Relaxed structures from a DFT study of F on Se's site in WSe2 (P63/mmc)

They can include metastable forms and reference structures, such as a clean host or a free molecule. Learned potentials proposed many of the starting structures, and made any amorphous part.

A periodic cell (FSe35W18, charge +1), relaxed in DD-RSH-CAM:
54
Lattice="9.9001 0 0 4.95 8.5737 0 0 0 13.1509" pbc="T T T"
Se 1.656 0.95 1.625
Se 4.953 0.95 1.628
Se 8.251 0.95 1.625
Se 3.303 3.809 1.627
Se 6.603 3.809 1.627
Se 9.903 3.812 1.624
Se 4.953 6.668 1.627
Se 8.254 6.668 1.629
Se 11.552 6.668 1.628
W 3.297 1.898 3.28
W 6.599 1.898 3.281
W 9.898 1.899 3.274
W 4.948 4.756 3.281
W 8.248 4.755 3.281
W 11.547 4.756 3.28
W 6.597 7.615 3.281
W 9.898 7.615 3.283
W 13.198 7.615 3.281
Se 1.649 0.954 4.932
Se 4.954 0.952 4.935
Se 8.258 0.954 4.933
Se 3.303 3.808 4.934
Se 6.604 3.808 4.934
Se 9.904 3.804 4.933
Se 4.953 6.668 4.934
Se 8.253 6.666 4.935
Se 11.555 6.666 4.935
Se 3.254 1.897 8.191
Se 6.641 1.9 8.191
Se 8.274 4.723 8.183
Se 11.522 4.723 8.189
Se 4.951 4.761 8.211
Se 9.899 7.617 8.163
Se 6.579 7.657 8.184
Se 13.219 7.654 8.189
F 9.896 1.897 8.703
W 4.953 0.956 9.818
W 3.278 3.798 9.849
W 6.635 3.8 9.849
W 4.959 6.702 9.85
W 8.253 6.668 9.823
W 11.556 6.666 9.819
W 1.631 0.961 9.881
W 8.27 0.961 9.877
W 9.901 3.785 9.88
Se 3.297 1.88 11.503
Se 6.598 1.877 11.501
Se 4.953 4.761 11.49
Se 8.274 4.774 11.506
Se 11.529 4.768 11.504
Se 6.626 7.629 11.506
Se 9.9 7.617 11.473
Se 13.176 7.626 11.501
Se 9.895 1.897 11.556

A periodic cell (FSe35W18, net moment 1 μB), relaxed in DD-RSH-CAM:
54
Lattice="9.9001 0 0 4.95 8.5737 0 0 0 13.1509" pbc="T T T"
Se 1.654 0.959 1.617
Se 4.952 0.96 1.619
Se 8.25 0.959 1.616
Se 3.302 3.816 1.619
Se 6.601 3.816 1.62
Se 9.901 3.819 1.614
Se 4.952 6.675 1.619
Se 8.252 6.678 1.62
Se 11.551 6.678 1.619
W 3.296 1.906 3.274
W 6.598 1.906 3.274
W 9.897 1.907 3.267
W 4.946 4.764 3.274
W 8.247 4.764 3.272
W 11.545 4.765 3.272
W 6.596 7.624 3.273
W 9.897 7.624 3.274
W 13.197 7.624 3.273
Se 1.647 0.962 4.927
Se 4.952 0.96 4.929
Se 8.257 0.961 4.927
Se 3.3 3.818 4.928
Se 6.604 3.817 4.928
Se 9.902 3.813 4.926
Se 4.952 6.675 4.927
Se 8.252 6.674 4.927
Se 11.552 6.674 4.927
Se 3.253 1.908 8.165
Se 6.649 1.905 8.167
Se 8.291 4.725 8.198
Se 11.507 4.723 8.202
Se 4.95 4.759 8.193
Se 6.589 7.616 8.163
Se 9.896 7.608 8.175
Se 13.207 7.613 8.167
F 9.907 1.522 8.531
W 1.616 0.94 9.821
W 8.299 0.941 9.818
W 4.954 0.964 9.797
W 3.284 3.803 9.83
W 6.63 3.806 9.831
W 4.957 6.692 9.835
W 8.236 6.673 9.835
W 11.569 6.672 9.83
W 9.898 3.932 9.971
Se 3.281 1.877 11.461
Se 6.62 1.874 11.457
Se 9.899 1.937 11.479
Se 4.953 4.755 11.474
Se 11.601 4.809 11.549
Se 9.899 7.637 11.463
Se 6.604 7.652 11.489
Se 13.197 7.65 11.486
Se 8.198 4.815 11.553

A periodic cell (FSe35W18, charge -1), relaxed in DD-RSH-CAM:
54
Lattice="9.9001 0 0 4.95 8.5737 0 0 0 13.1509" pbc="T T T"
Se 1.655 0.963 1.622
Se 4.953 0.965 1.625
Se 8.249 0.963 1.622
Se 3.301 3.819 1.624
Se 6.601 3.818 1.625
Se 9.901 3.822 1.618
Se 4.951 6.679 1.624
Se 8.253 6.682 1.625
Se 11.55 6.682 1.625
W 3.296 1.911 3.282
W 6.598 1.91 3.283
W 9.897 1.91 3.273
W 4.946 4.768 3.28
W 8.248 4.768 3.277
W 11.545 4.768 3.277
W 6.597 7.627 3.279
W 9.896 7.628 3.282
W 13.197 7.628 3.28
Se 1.648 0.965 4.935
Se 4.952 0.965 4.939
Se 8.258 0.965 4.937
Se 3.299 3.822 4.936
Se 6.605 3.822 4.936
Se 9.902 3.816 4.935
Se 4.952 6.678 4.934
Se 8.251 6.677 4.936
Se 11.552 6.676 4.936
Se 3.241 1.936 8.157
Se 6.663 1.933 8.163
Se 8.325 4.699 8.228
Se 11.479 4.696 8.22
Se 4.948 4.761 8.184
Se 6.597 7.6 8.168
Se 9.895 7.609 8.163
Se 13.197 7.585 8.166
F 9.902 1.334 8.402
W 8.346 0.945 9.783
W 1.573 0.961 9.788
W 4.957 0.963 9.778
W 3.297 3.837 9.838
W 6.614 3.843 9.839
W 4.954 6.673 9.831
W 8.249 6.678 9.839
W 11.555 6.678 9.832
W 9.902 3.896 10.02
Se 3.277 1.88 11.431
Se 6.629 1.88 11.427
Se 9.896 1.923 11.495
Se 4.95 4.765 11.498
Se 6.602 7.671 11.467
Se 9.897 7.659 11.46
Se 13.2 7.663 11.47
Se 8.193 4.824 11.555
Se 11.603 4.823 11.552

A periodic cell (FSe35W18, net moment 1 μB), relaxed in HSE06:
54
Lattice="9.9001 0 0 4.95 8.5737 0 0 0 13.1509" pbc="T T T"
Se 1.658 0.951 1.619
Se 4.957 0.95 1.624
Se 8.255 0.951 1.621
Se 3.304 3.812 1.624
Se 6.605 3.81 1.623
Se 9.906 3.811 1.621
Se 4.954 6.668 1.624
Se 8.258 6.667 1.625
Se 11.556 6.668 1.623
W 3.301 1.898 3.272
W 6.603 1.898 3.273
W 9.902 1.899 3.268
W 4.951 4.757 3.274
W 8.252 4.755 3.274
W 11.55 4.756 3.275
W 6.601 7.615 3.272
W 9.903 7.614 3.275
W 13.201 7.616 3.275
Se 1.653 0.954 4.922
Se 4.956 0.952 4.923
Se 8.26 0.955 4.923
Se 3.305 3.807 4.924
Se 6.606 3.808 4.923
Se 9.906 3.804 4.924
Se 4.957 6.668 4.924
Se 8.255 6.667 4.923
Se 11.556 6.667 4.926
Se 3.247 1.887 8.207
Se 6.597 1.914 8.171
Se 11.529 4.723 8.167
Se 4.946 4.767 8.199
Se 8.241 4.757 8.166
Se 9.887 7.623 8.179
Se 6.591 7.673 8.203
Se 13.224 7.663 8.171
F 9.573 2.104 8.522
W 4.96 0.969 9.83
W 8.265 1.002 9.817
W 3.283 3.804 9.831
W 6.623 3.808 9.835
W 9.873 3.79 9.82
W 4.96 6.701 9.832
W 8.245 6.654 9.837
W 11.559 6.668 9.798
W 1.755 0.89 9.97
Se 3.367 1.927 11.545
Se 6.625 1.888 11.482
Se 9.93 1.886 11.472
Se 8.279 4.748 11.486
Se 4.944 4.769 11.468
Se 11.517 4.761 11.457
Se 6.621 7.546 11.55
Se 9.915 7.609 11.461
Se 13.183 7.652 11.453

A periodic cell (FSe35W18, charge -1), relaxed in r2SCAN+rVV10:
54
Lattice="9.9001 0 0 4.95 8.5737 0 0 0 13.1509" pbc="T T T"
Se 1.654 0.963 1.613
Se 4.952 0.965 1.618
Se 8.251 0.963 1.613
Se 3.304 3.817 1.618
Se 6.599 3.817 1.619
Se 9.902 3.82 1.609
Se 4.952 6.678 1.615
Se 8.252 6.682 1.617
Se 11.55 6.681 1.616
W 3.296 1.909 3.282
W 6.6 1.909 3.281
W 9.898 1.912 3.272
W 4.947 4.769 3.281
W 8.249 4.767 3.276
W 11.546 4.768 3.276
W 6.597 7.63 3.278
W 9.897 7.629 3.281
W 13.198 7.629 3.278
Se 1.645 0.966 4.942
Se 4.953 0.964 4.944
Se 8.26 0.965 4.943
Se 3.299 3.821 4.941
Se 6.604 3.82 4.941
Se 9.902 3.817 4.941
Se 4.952 6.679 4.939
Se 8.25 6.676 4.94
Se 11.552 6.677 4.94
Se 3.24 1.932 8.154
Se 6.663 1.927 8.159
Se 8.322 4.697 8.219
Se 11.483 4.694 8.213
Se 4.948 4.761 8.181
Se 6.595 7.61 8.161
Se 9.895 7.608 8.162
Se 13.198 7.593 8.159
F 9.9 1.355 8.382
W 8.348 0.948 9.79
W 1.569 0.967 9.796
W 4.955 0.962 9.784
W 3.296 3.835 9.84
W 6.617 3.841 9.841
W 4.953 6.678 9.831
W 8.244 6.673 9.842
W 11.558 6.67 9.834
W 9.902 3.892 10.009
Se 3.277 1.881 11.443
Se 6.63 1.881 11.436
Se 9.895 1.927 11.507
Se 4.95 4.767 11.503
Se 6.601 7.67 11.477
Se 9.899 7.655 11.468
Se 13.199 7.662 11.478
Se 8.199 4.819 11.562
Se 11.599 4.816 11.56

A periodic cell (FSe35W18, net moment 1 μB), relaxed in DD-RSH-CAM:
54
Lattice="9.9001 0 0 4.95 8.5737 0 0 0 13.1509" pbc="T T T"
Se 1.658 0.951 1.617
Se 4.957 0.951 1.622
Se 8.255 0.951 1.618
Se 3.305 3.812 1.621
Se 6.605 3.811 1.621
Se 9.906 3.812 1.618
Se 4.954 6.668 1.622
Se 8.258 6.667 1.622
Se 11.557 6.668 1.621
W 3.301 1.898 3.272
W 6.603 1.898 3.273
W 9.902 1.899 3.268
W 4.951 4.757 3.274
W 8.252 4.755 3.274
W 11.55 4.756 3.275
W 6.601 7.615 3.272
W 9.903 7.614 3.275
W 13.201 7.616 3.275
Se 1.653 0.954 4.924
Se 4.956 0.952 4.925
Se 8.261 0.955 4.926
Se 3.305 3.807 4.927
Se 6.606 3.808 4.926
Se 9.906 3.804 4.926
Se 4.957 6.669 4.927
Se 8.256 6.667 4.926
Se 11.557 6.667 4.929
Se 3.245 1.887 8.204
Se 6.597 1.914 8.168
Se 11.528 4.721 8.164
Se 4.945 4.766 8.196
Se 8.241 4.756 8.162
Se 9.886 7.623 8.176
Se 6.59 7.674 8.2
Se 13.224 7.664 8.168
F 9.57 2.106 8.537
W 4.961 0.969 9.828
W 8.266 1.004 9.816
W 3.283 3.804 9.83
W 6.624 3.808 9.834
W 9.872 3.788 9.819
W 4.96 6.702 9.831
W 8.245 6.654 9.836
W 11.559 6.668 9.797
W 1.755 0.889 9.972
Se 3.368 1.927 11.547
Se 6.625 1.887 11.483
Se 9.93 1.885 11.477
Se 8.28 4.748 11.487
Se 4.944 4.769 11.469
Se 11.515 4.76 11.458
Se 9.914 7.61 11.462
Se 13.182 7.653 11.453
Se 6.621 7.545 11.552

A periodic cell (FSe35W18, atomic moments summing to 0.9 μB), relaxed in r2SCAN+rVV10:
54
Lattice="9.9001 0 0 4.95 8.5737 0 0 0 13.1509" pbc="T T T"
Se 1.657 0.951 1.607
Se 4.958 0.952 1.614
Se 8.254 0.951 1.61
Se 3.306 3.811 1.612
Se 6.604 3.81 1.613
Se 9.906 3.812 1.608
Se 4.954 6.668 1.613
Se 8.258 6.668 1.612
Se 11.557 6.668 1.611
W 3.301 1.899 3.273
W 6.604 1.898 3.275
W 9.902 1.9 3.267
W 4.951 4.758 3.275
W 8.253 4.756 3.274
W 11.55 4.757 3.275
W 6.602 7.616 3.273
W 9.904 7.614 3.275
W 13.201 7.617 3.276
Se 1.652 0.954 4.933
Se 4.956 0.953 4.936
Se 8.262 0.956 4.937
Se 3.305 3.807 4.936
Se 6.606 3.809 4.936
Se 9.906 3.804 4.937
Se 4.957 6.669 4.936
Se 8.256 6.668 4.935
Se 11.557 6.667 4.939
Se 3.241 1.889 8.191
Se 6.6 1.913 8.162
Se 11.529 4.718 8.155
Se 4.946 4.766 8.187
Se 8.245 4.753 8.155
Se 9.889 7.62 8.166
Se 6.586 7.678 8.188
Se 13.226 7.667 8.159
F 9.576 2.099 8.511
W 4.957 0.968 9.827
W 8.265 1.002 9.821
W 3.283 3.799 9.832
W 6.623 3.807 9.835
W 9.873 3.789 9.824
W 4.962 6.702 9.832
W 8.244 6.656 9.835
W 11.561 6.666 9.797
W 1.746 0.895 9.965
Se 6.622 1.887 11.494
Se 9.927 1.887 11.486
Se 8.278 4.75 11.498
Se 4.945 4.768 11.48
Se 11.519 4.759 11.47
Se 9.915 7.609 11.471
Se 13.185 7.651 11.466
Se 3.361 1.92 11.554
Se 6.622 7.555 11.559
